SnGe3Se4 (P21/m)

The starting structure is that of GeSe (Fm-3m), with 1/4 of the Ge replaced by Sn in one ordered arrangement.

We optimised the atoms and lattice with plane-wave rev-vdW-DF2 in VASP, keeping the symmetry. We then ran the hybrid HSE06 (VASP) and r2SCAN+rVV10 (VASP) on the result.

Computing times, on virtual CPUs of a shared server
Method | k-points | One run
rev-vdW-DF2 (VASP) | 3×6×2 | 3.3 min on 12 CPUs
r2SCAN+rVV10 (VASP) | 3×6×2 | 8.6 min on 8 CPUs
HSE06 (VASP) | 2×4×1 | 8.4 min on 12 CPUs
One run is the wall time to compute the 16-atom cell from scratch, at fixed geometry with those k-points, plus any analysis of its bands, orbitals and charges, which differs between methods.

The HSE06 k-mesh misses a band edge, which was reached by a step of 0.58 eV along the rev-vdW-DF2 bands. In rev-vdW-DF2, the valence edge lies off the points of symmetry and was only roughly located, which at times puts the hole mass 10% or more off.

The crystal is monoclinic (P21/m). Its primitive cell in fractional coordinates:
a, b, c = 8.384, 4.03, 12.135 Å; α, β, γ = 90°, 106.2°, 90°
Ge 0.9694 0.75 0.6431
Ge 0.3044 0.25 0.8613
Ge 0.6956 0.75 0.1387
Ge 0.0306 0.25 0.3569
Ge 0.8061 0.25 0.8678
Ge 0.1939 0.75 0.1322
Se 0.5934 0.75 0.8699
Se 0.9069 0.25 0.1328
Se 0.2399 0.75 0.3555
Se 0.7601 0.25 0.6445
Se 0.0931 0.75 0.8672
Se 0.4066 0.25 0.1301
Se 0.7703 0.75 0.3666
Se 0.2297 0.25 0.6334
Sn 0.4622 0.75 0.6268
Sn 0.5378 0.25 0.3732

Sn has 6 Se at 2.82 to 3.30 Å; Ge has 6 Se at 2.63 to 3.30 Å.

Property | rev-vdW-DF2 | HSE06 | r2SCAN+rVV10
Band gap (eV) | 0.48 | 0.86 | 0.61
Formation energy (eV/atom) | −0.292 | n/a | n/a
Volume per atom (Å³) | 24.60 | n/a | n/a
Harmonic-mean hole mass (m_e) | 0.17 | n/a | 0.15

In rev-vdW-DF2 the gap is indirect; the valence edge is mainly Se p and Ge s.